Crystal record: WCrO6 (P4/mbm)

WCrO6 was built from WMoO6 (P4212; itself made from WO3 by substitution) by replacing Mo by Te, then replacing Te by Cr.

Method
PBEsol: plane-wave DFT (VASP), gave the structure
PET-OMAD-S: machine-learned potential, relaxed for itself

Computing times, on virtual CPUs of a shared server
Method | k-points | One run
PBEsol (VASP) | 6×6×4 | 2.7 min on 6 CPUs
PET-OMAD-S | n/a | under 1 s on 1 CPU
One run is the wall time to compute the 16-atom cell from scratch, at fixed geometry with those k-points, plus any analysis of its bands, orbitals and charges, which differs between methods.

A machine-learned potential finds that this structure, once disturbed, distorts and gains at least 127 meV per atom. The properties listed below are for a state with no moment on Cr.

Structure
Tetragonal, P4/mbm (No. 127), with a = 5.135 Å, c = 7.389 Å
O 4h (0.177, 0.323, 1/2), 4g (0.252, 0.248, 0), 4e (0, 0, 0.244)
Cr 2a (0, 0, 0)
W 2b (0, 0, 1/2)

Cr has 6 O at 1.80 to 1.82 Å; W has 6 O at 1.89 Å.

Properties
Property | PBEsol | PET-OMAD-S
Formation energy (eV/atom) | −1.736 | n/a
Volume per atom (Å³) | 12.18 | 12.19
Bulk modulus (GPa) | n/a | 168

It has no band gap in PBEsol.

Stability
At 0 K, PET-OMAD-S finds it unstable, with imaginary vibration at the zone centre (down to 462i cm⁻¹).